PbCdSeTe (P4/mmm)

The starting structure is that of PbCdTe2 (P4/mmm), with half of the Te replaced by Se in one ordered arrangement.

Method
Structure relaxed by PBEsol in the program VASP. Relaxed separately: the machine-learned potential PET-OMat-S.

Computing times, on virtual CPUs of a shared server
Method | k-points | One run
PBEsol (VASP) | 9×9×7 | 42 s on 1 CPU
r2SCAN (VASP) | 9×9×7 | 6.1 min on 1 CPU
PET-OMat-S | n/a | under 1 s on 1 CPU
One run is the wall time to compute the 4-atom cell from scratch, at fixed geometry with those k-points, plus any analysis of its bands, orbitals and charges, which differs between methods.

A machine-learned potential finds that this structure, once disturbed, distorts and gains at least 77 meV per atom. The density of states is a broadened average over interpolated bands, and can be 20% or more from the value at the Fermi level itself. The Fermi velocity is from interpolated bands, which at times puts it 10 to 20% too low.

Structure
The crystal is tetragonal, P4/mmm (No. 123), with a = 4.353 Å, c = 5.930 Å. Its sites are Se 1c (1/2, 1/2, 0); Cd 1a (0, 0, 0); Te 1b (0, 0, 1/2); Pb 1d (1/2, 1/2, 1/2).

Stability
At 0 K, PET-OMat-S finds it unstable, with imaginary vibration at the zone centre (down to 73i cm⁻¹).

Properties
Property | PBEsol | PET-OMat-S
Formation energy (eV/atom) | −0.319 | −0.353
Volume per atom (Å³) | 28.09 | 30.01
Bulk modulus (GPa) | n/a | 42
Density of states at E_F (states/eV per atom) | 0.17 | n/a
Mean Fermi velocity (10⁵ m/s) | 6.3 | n/a

It has no band gap in PBEsol.